Relaxed structures: La2YLuO6

A uniaxial stress strained La2YLuO6 along [100]. Positive strain is tensile. Indices refer to the conventional cell of the ordered crystal (Pm). The atoms and the rest of the lattice relaxed, so that the only stress is the imposed one.

La2YLuO6 (Pm), relaxed in PBE (VASP):
{"group": "Pm", "cell": {"a": 5.937, "b": 3.775, "c": 6.643, "beta": 90.76}, "sites": [["La", "1a", 0.2461, 0, 0.649], ["La", "1b", 0.7578, 0.5, 0.8539], ["Lu", "1b", 0.2572, 0.5, 0.176], ["O", "1a", 0.3587, 0, 0.3153], ["O", "1a", 0.6599, 0, 0.6546], ["O", "1a", 0.9783, 0, 0.0316], ["O", "1b", 0.0228, 0.5, 0.4621], ["O", "1b", 0.3343, 0.5, 0.8515], ["O", "1b", 0.6328, 0.5, 0.1807], ["Y", "1a", 0.7521, 0, 0.3253]]}

La2YLuO6 (Pm), -3% uniaxial strain along [100], relaxed in PBE (VASP):
{"group": "Pm", "cell": {"a": 5.759, "b": 3.788, "c": 6.729, "beta": 91.05}, "sites": [["La", "1a", 0.2437, 0, 0.6464], ["La", "1b", 0.76, 0.5, 0.8564], ["Lu", "1b", 0.2543, 0.5, 0.1757], ["O", "1a", 0.3575, 0, 0.3169], ["O", "1a", 0.6665, 0, 0.6553], ["O", "1a", 0.9794, 0, 0.0353], ["O", "1b", 0.0229, 0.5, 0.4593], ["O", "1b", 0.3281, 0.5, 0.8506], ["O", "1b", 0.6341, 0.5, 0.1788], ["Y", "1a", 0.7535, 0, 0.3253]]}

La2YLuO6 (Pm), -1.5% uniaxial strain along [100], relaxed in PBE (VASP):
{"group": "Pm", "cell": {"a": 5.848, "b": 3.781, "c": 6.686, "beta": 90.92}, "sites": [["La", "1a", 0.2449, 0, 0.6476], ["La", "1b", 0.7588, 0.5, 0.8552], ["Lu", "1b", 0.2558, 0.5, 0.1758], ["O", "1a", 0.3583, 0, 0.3161], ["O", "1a", 0.663, 0, 0.655], ["O", "1a", 0.979, 0, 0.0336], ["O", "1b", 0.0228, 0.5, 0.4605], ["O", "1b", 0.3313, 0.5, 0.851], ["O", "1b", 0.6334, 0.5, 0.1797], ["Y", "1a", 0.7527, 0, 0.3253]]}

La2YLuO6 (Pm), +1.5% uniaxial strain along [100], relaxed in PBE (VASP):
{"group": "Pm", "cell": {"a": 6.026, "b": 3.773, "c": 6.598, "beta": 90.52}, "sites": [["La", "1a", 0.247, 0, 0.6509], ["La", "1b", 0.7568, 0.5, 0.852], ["Lu", "1b", 0.2587, 0.5, 0.1766], ["O", "1a", 0.3588, 0, 0.3143], ["O", "1a", 0.6567, 0, 0.6541], ["O", "1a", 0.9774, 0, 0.0289], ["O", "1b", 0.0228, 0.5, 0.4642], ["O", "1b", 0.3373, 0.5, 0.8521], ["O", "1b", 0.6327, 0.5, 0.182], ["Y", "1a", 0.7518, 0, 0.3249]]}

La2YLuO6 (Pm), +3% uniaxial strain along [100], relaxed in PBE (VASP):
{"group": "Pm", "cell": {"a": 6.115, "b": 3.777, "c": 6.546, "beta": 90.14}, "sites": [["La", "1a", 0.2478, 0, 0.6537], ["La", "1b", 0.7559, 0.5, 0.8494], ["Lu", "1b", 0.2605, 0.5, 0.1779], ["O", "1a", 0.3583, 0, 0.3132], ["O", "1a", 0.6535, 0, 0.6535], ["O", "1a", 0.9761, 0, 0.025], ["O", "1b", 0.023, 0.5, 0.4669], ["O", "1b", 0.3402, 0.5, 0.8529], ["O", "1b", 0.633, 0.5, 0.1835], ["Y", "1a", 0.7516, 0, 0.324]]}

La2YLuO6 (Pm), +3% uniaxial strain along [100], other dimensions held, relaxed in PBE (VASP):
{"group": "Pm", "cell": {"a": 6.115, "b": 3.775, "c": 6.643, "beta": 90.79}, "sites": [["La", "1a", 0.2494, 0, 0.6486], ["La", "1b", 0.7547, 0.5, 0.8545], ["Lu", "1b", 0.2604, 0.5, 0.1764], ["O", "1a", 0.3595, 0, 0.3134], ["O", "1a", 0.6562, 0, 0.6534], ["O", "1a", 0.9724, 0, 0.0296], ["O", "1b", 0.0268, 0.5, 0.4629], ["O", "1b", 0.3371, 0.5, 0.8529], ["O", "1b", 0.6321, 0.5, 0.183], ["Y", "1a", 0.7514, 0, 0.3254]]}
